Relaxed structures: AgTaS3

Films of AgTaS3 with (110) faces were cut to different thicknesses. Each has the bulk's composition, and bare surfaces. The in-plane lattice was held at the bulk's, and all atoms relaxed.

The (110) surface of AgTaS3 (Cmcm), 6.5 Å film, relaxed in r2SCAN:
20
Lattice="7.7813 0 0 0 7.2683 0 0 0 18.3699" pbc="T T F"
S 0.259 5.268 6.159
S 3.631 5.268 6.159
S 1.945 2.26 6.916
Ta 5.836 5.142 7.14
Ag 0.461 0.307 7.282
Ag 3.43 0.307 7.282
Ta 1.945 4.403 8.071
S 5.836 7.047 8.383
S 4.479 3.701 8.564
S 7.193 3.701 8.564
S 0.588 5.925 9.806
S 3.303 5.925 9.806
S 1.945 2.579 9.987
Ta 5.836 5.223 10.299
Ag 4.352 2.051 11.088
Ag 7.32 2.051 11.088
Ta 1.945 4.484 11.23
S 5.836 0.098 11.454
S 4.15 4.359 12.211
S 7.522 4.359 12.211

The (110) surface of AgTaS3 (Cmcm), 6.5 Å film, relaxed in PBEsol:
20
Lattice="7.701 0 0 0 7.1685 0 0 0 18.3699" pbc="T T F"
S 0.278 5.139 6.176
S 3.572 5.139 6.176
S 1.925 2.138 6.987
Ta 5.776 5.085 7.152
Ag 0.459 0.19 7.351
Ag 3.391 0.19 7.351
Ta 1.925 4.343 8.094
S 5.776 6.992 8.394
S 4.427 3.645 8.574
S 7.124 3.645 8.574
S 0.577 5.849 9.796
S 3.274 5.849 9.796
S 1.925 2.502 9.975
Ta 5.776 5.151 10.276
Ag 4.31 2.136 11.019
Ag 7.242 2.136 11.019
Ta 1.925 4.409 11.218
S 5.776 0.188 11.383
S 4.129 4.355 12.194
S 7.423 4.355 12.194

The (110) surface of AgTaS3 (Cmcm), 9.7 Å film, relaxed in r2SCAN:
30
Lattice="7.7813 0 0 0 7.2683 0 0 0 21.6123" pbc="T T F"
S 0.273 5.397 6.086
S 3.617 5.397 6.086
S 1.945 2.392 6.968
Ta 5.836 5.278 7.015
Ag 0.456 0.439 7.22
Ag 3.434 0.439 7.22
Ta 1.945 4.527 8.104
S 5.836 7.192 8.266
S 4.464 3.84 8.465
S 7.208 3.84 8.465
S 0.556 6.132 9.733
S 3.334 6.132 9.733
Ta 5.836 5.268 10.089
S 1.945 3.034 10.206
Ag 0 1.572 10.806
Ag 3.891 1.572 10.806
S 5.836 0.11 11.406
Ta 1.945 5.144 11.524
S 4.447 4.28 11.879
S 7.225 4.28 11.879
S 0.574 6.572 13.148
S 3.317 6.572 13.148
S 1.945 3.22 13.346
Ta 5.836 5.886 13.508
Ag 4.347 2.705 14.392
Ag 7.325 2.705 14.392
S 5.836 0.752 14.644
Ta 1.945 5.134 14.597
S 4.164 5.015 15.526
S 7.508 5.015 15.526

The (110) surface of AgTaS3 (Cmcm), 9.7 Å film, relaxed in PBEsol:
30
Lattice="7.701 0 0 0 7.1685 0 0 0 21.6123" pbc="T T F"
S 0.302 5.322 6.145
S 3.549 5.322 6.145
S 1.925 2.315 7.035
Ta 5.776 5.255 7.059
Ag 0.45 0.381 7.328
Ag 3.401 0.381 7.328
Ta 1.925 4.503 8.137
S 5.776 7.16 8.326
S 4.411 3.804 8.488
S 7.141 3.804 8.488
S 0.539 6.071 9.757
S 3.312 6.071 9.757
Ta 5.776 5.214 10.095
S 1.925 2.963 10.202
Ag 0 1.551 10.806
Ag 3.851 1.551 10.806
S 5.776 0.138 11.41
Ta 1.925 5.055 11.518
S 4.389 4.198 11.856
S 7.162 4.198 11.856
S 0.56 6.466 13.124
S 3.29 6.466 13.124
S 1.925 3.11 13.286
Ta 5.776 5.767 13.475
Ag 4.3 2.72 14.285
Ag 7.251 2.72 14.285
S 5.776 0.786 14.577
Ta 1.925 5.015 14.553
S 4.153 4.948 15.468
S 7.399 4.948 15.468

The (110) surface of AgTaS3 (Cmcm), 13.0 Å film, relaxed in r2SCAN:
40
Lattice="7.7813 0 0 0 7.2683 0 0 0 24.8547" pbc="T T F"
S 0.278 5.39 6.041
S 3.613 5.39 6.041
S 1.945 2.404 6.975
Ta 5.836 5.269 6.956
Ag 0.468 0.437 7.189
Ag 3.423 0.437 7.189
Ta 1.945 4.545 8.079
S 5.836 7.207 8.169
S 4.464 3.868 8.441
S 7.208 3.868 8.441
S 0.567 6.175 9.688
S 3.324 6.175 9.688
Ta 5.836 5.335 10.014
S 1.945 3.127 10.242
Ag 0.045 1.63 10.723
Ag 3.846 1.63 10.723
S 5.836 0.247 11.263
Ta 1.945 5.26 11.575
S 4.431 4.378 11.828
S 7.241 4.378 11.828
S 0.54 6.821 13.027
S 3.351 6.821 13.027
Ta 5.836 5.938 13.28
S 1.945 3.683 13.592
Ag 3.936 2.3 14.132
Ag 7.736 2.3 14.132
S 5.836 0.804 14.613
Ta 1.945 5.863 14.841
S 4.457 5.023 15.167
S 7.215 5.023 15.167
S 0.573 0.063 16.414
S 3.317 0.063 16.414
S 1.945 3.991 16.686
Ta 5.836 6.654 16.775
Ag 4.358 3.493 17.666
Ag 7.314 3.493 17.666
S 5.836 1.526 17.88
Ta 1.945 5.93 17.899
S 4.169 5.809 18.814
S 7.503 5.809 18.814

The (110) surface of AgTaS3 (Cmcm), 13.0 Å film, relaxed in PBEsol:
40
Lattice="7.701 0 0 0 7.1685 0 0 0 24.8547" pbc="T T F"
S 0.307 5.314 6.123
S 3.544 5.314 6.123
Ta 5.776 5.244 7.025
S 1.925 2.334 7.06
Ag 0.463 0.381 7.308
Ag 3.388 0.381 7.308
Ta 1.925 4.521 8.131
S 5.776 0.008 8.25
S 4.41 3.831 8.491
S 7.141 3.831 8.491
S 0.55 6.12 9.732
S 3.301 6.12 9.732
Ta 5.776 5.287 10.045
S 1.925 3.072 10.267
Ag 0.037 1.636 10.779
Ag 3.813 1.636 10.779
S 5.776 0.283 11.286
Ta 1.925 5.189 11.592
S 4.37 4.303 11.834
S 7.181 4.303 11.834
S 0.52 6.741 13.021
S 3.331 6.741 13.021
Ta 5.776 5.855 13.263
S 1.925 3.593 13.569
Ag 3.888 2.24 14.075
Ag 7.664 2.24 14.075
S 5.776 0.805 14.588
Ta 1.925 5.758 14.809
S 4.4 4.925 15.123
S 7.151 4.925 15.123
S 0.56 0.045 16.364
S 3.291 0.045 16.364
S 1.925 3.869 16.605
Ta 5.776 6.524 16.724
Ag 4.313 3.496 17.546
Ag 7.238 3.496 17.546
S 5.776 1.542 17.795
Ta 1.925 5.801 17.83
S 4.157 5.731 18.732
S 7.394 5.731 18.732
